Relaxed structures: WMoS4

The amount of In in a sheet of strained WMoS4 was varied, by putting it in place of one Mo atom in cells of 36 and 24 atoms. In each cell the atoms relaxed at a fixed lattice.

A sheet of WMoS4, under +1% of biaxial strain in its plane, relaxed in PBEsol (VASP):
6
Lattice="5.4995 0 0 0 3.1751 0 0 0 16.1355" pbc="T T F"
S 3.667 0 6.516
S 0.916 1.588 6.515
W 5.494 0 8.067
Mo 2.754 1.588 8.067
S 3.667 0 9.619
S 0.916 1.588 9.619

A sheet of WMoS4, under +1% of biaxial strain in its plane, relaxed in PBE (CP2K):
6
Lattice="5.4995 0 0 0 3.1751 0 0 0 16.1355" pbc="T T F"
S 3.672 0 6.495
S 0.911 1.588 6.499
W 5.493 0 8.067
Mo 2.756 1.588 8.067
S 3.672 0 9.64
S 0.911 1.588 9.635

In substituting for Mo in a sheet of WMoS4, under +1% of biaxial strain in its plane, 16.7% In, spin-polarized, relaxed in PBEsol (VASP):
36
Lattice="-5.4995 9.5253 0 -5.4995 -9.5253 0 0 0 16.1355" pbc="T T F"
S -4.783 -7.938 6.469
S -4.563 -4.799 6.527
S -7.298 -3.237 6.495
S -1.799 -3.113 6.495
S -10.062 -1.551 6.527
S -4.554 -1.637 6.501
S -7.244 -0.17 6.481
S -1.893 0 6.498
S -4.615 1.588 6.52
S -1.893 3.175 6.498
S -7.244 3.345 6.481
S -4.554 4.812 6.501
W -5.609 -6.331 8.067
Mo -8.245 -4.766 8.067
Mo -2.695 -4.659 8.067
W -5.485 -3.207 8.067
Mo -8.195 -1.691 8.067
Mo -2.745 -1.584 8.067
W -5.438 -0.067 8.067
W -0.109 -0.019 8.067
In -8.255 1.588 8.067
Mo -2.782 1.588 8.067
W -5.438 3.243 8.067
W -5.485 6.382 8.067
S -4.563 -4.799 9.607
S -7.298 -3.237 9.639
S -1.799 -3.113 9.639
S -10.062 -1.551 9.607
S -4.554 -1.637 9.633
S -1.893 0 9.636
S -4.615 1.588 9.614
S -1.893 3.175 9.636
S -4.554 4.812 9.633
S -4.783 -7.938 9.665
S -7.244 -0.17 9.653
S -7.244 3.345 9.653

In substituting for Mo in a sheet of WMoS4, under +1% of biaxial strain in its plane, 16.7% In, spin-polarized, relaxed in PBE (CP2K):
36
Lattice="-5.4995 9.5253 0 -5.4995 -9.5253 0 0 0 16.1355" pbc="T T F"
S -4.779 -7.938 6.449
S -4.57 -4.799 6.511
S -7.295 -3.232 6.475
S -10.07 -1.551 6.511
S -4.56 -1.635 6.486
S -7.242 -0.157 6.457
S -1.884 -0.001 6.479
S -4.619 1.588 6.506
S -1.884 3.176 6.479
S -7.242 3.333 6.457
S -4.56 4.81 6.486
S -7.295 6.407 6.475
W -5.606 -6.336 8.067
Mo -8.242 -4.763 8.067
Mo -2.694 -4.666 8.067
W -5.488 -3.207 8.067
Mo -8.193 -1.684 8.067
Mo -2.743 -1.587 8.067
W -5.444 -0.066 8.067
W -0.106 -0.014 8.067
In -8.256 1.588 8.067
Mo -2.779 1.588 8.067
W -5.444 3.241 8.067
W -5.488 6.382 8.067
S -4.57 -4.799 9.623
S -10.07 -1.551 9.623
S -4.56 -1.635 9.648
S -4.619 1.588 9.629
S -4.56 4.81 9.648
S -4.779 -7.938 9.685
S -7.295 -3.232 9.659
S -7.242 -0.157 9.678
S -1.884 -0.001 9.655
S -1.884 3.176 9.655
S -7.242 3.333 9.678
S -7.295 6.407 9.659

In substituting for Mo in a sheet of WMoS4, under +1% of biaxial strain in its plane, 25% In, spin-polarized, relaxed in PBEsol (VASP):
24
Lattice="-5.4995 6.3502 0 -5.4995 -6.3502 0 0 0 16.1355" pbc="T T F"
S -4.764 -4.763 6.472
S -7.382 -3.211 6.481
S -4.539 -1.662 6.506
S -7.212 -0.15 6.479
S -1.883 0.036 6.481
S -4.631 1.588 6.527
S -7.212 3.325 6.479
S -4.539 4.837 6.506
W -5.596 -3.169 8.067
Mo -8.221 -1.664 8.067
Mo -2.721 -1.511 8.067
W -5.417 -0.098 8.067
W -0.097 -0.006 8.067
In -8.25 1.588 8.067
Mo -2.779 1.588 8.067
W -5.417 3.273 8.067
S -4.539 -1.662 9.628
S -4.631 1.588 9.608
S -4.539 4.837 9.628
S -4.764 -4.763 9.662
S -7.382 -3.211 9.654
S -7.212 -0.15 9.656
S -1.883 0.036 9.654
S -7.212 3.325 9.656
